Relaxed structures: InGa4AlN6

A uniaxial stress strained InGa4AlN6 along [0001]. Positive strain is tensile. Indices refer to the conventional cell of the ordered crystal (P3m1). The atoms and the rest of the lattice relaxed, so that the only stress is the imposed one.

InGa4AlN6 (P3m1), -1% uniaxial strain along [0001], relaxed in PBEsol (VASP):
{"group": "P3m1", "cell": {"a": 3.229, "c": 15.675}, "sites": [["Al", "1a", 0, 0, 0.9906], ["Ga", "1a", 0, 0, 0.3425], ["Ga", "1a", 0, 0, 0.6681], ["Ga", "1b", "1/3", "2/3", 0.5052], ["Ga", "1b", "1/3", "2/3", 0.8309], ["In", "1b", "1/3", "2/3", 0.1638], ["N", "1a", 0, 0, 0.2204], ["N", "1a", 0, 0, 0.5443], ["N", "1a", 0, 0, 0.8705], ["N", "1b", "1/3", "2/3", 0.0253], ["N", "1b", "1/3", "2/3", 0.3814], ["N", "1b", "1/3", "2/3", 0.7071]]}

InGa4AlN6 (P3m1), -2% uniaxial strain along [0001], relaxed in PBEsol (VASP):
{"group": "P3m1", "cell": {"a": 3.237, "c": 15.516}, "sites": [["Al", "1a", 0, 0, 0.9909], ["Ga", "1a", 0, 0, 0.343], ["Ga", "1a", 0, 0, 0.6685], ["Ga", "1b", "1/3", "2/3", 0.5056], ["Ga", "1b", "1/3", "2/3", 0.8313], ["In", "1b", "1/3", "2/3", 0.1642], ["N", "1a", 0, 0, 0.22], ["N", "1a", 0, 0, 0.5439], ["N", "1a", 0, 0, 0.8701], ["N", "1b", "1/3", "2/3", 0.0249], ["N", "1b", "1/3", "2/3", 0.381], ["N", "1b", "1/3", "2/3", 0.7067]]}

InGa4AlN6 (P3m1), -3% uniaxial strain along [0001], relaxed in PBEsol (VASP):
{"group": "P3m1", "cell": {"a": 3.245, "c": 15.358}, "sites": [["Al", "1a", 0, 0, 0.9912], ["Ga", "1a", 0, 0, 0.3434], ["Ga", "1a", 0, 0, 0.669], ["Ga", "1b", "1/3", "2/3", 0.506], ["Ga", "1b", "1/3", "2/3", 0.8318], ["In", "1b", "1/3", "2/3", 0.1646], ["N", "1a", 0, 0, 0.2195], ["N", "1a", 0, 0, 0.5435], ["N", "1a", 0, 0, 0.8696], ["N", "1b", "1/3", "2/3", 0.0245], ["N", "1b", "1/3", "2/3", 0.3805], ["N", "1b", "1/3", "2/3", 0.7063]]}

InGa4AlN6 (P3m1), -3% uniaxial strain along [0001], other dimensions held, relaxed in PBEsol (VASP):
{"group": "P3m1", "cell": {"a": 3.222, "c": 15.358}, "sites": [["Al", "1a", 0, 0, 0.9911], ["Ga", "1a", 0, 0, 0.3433], ["Ga", "1a", 0, 0, 0.6688], ["Ga", "1b", "1/3", "2/3", 0.5059], ["Ga", "1b", "1/3", "2/3", 0.8316], ["In", "1b", "1/3", "2/3", 0.1641], ["N", "1a", 0, 0, 0.2199], ["N", "1a", 0, 0, 0.5437], ["N", "1a", 0, 0, 0.8698], ["N", "1b", "1/3", "2/3", 0.0245], ["N", "1b", "1/3", "2/3", 0.3808], ["N", "1b", "1/3", "2/3", 0.7065]]}
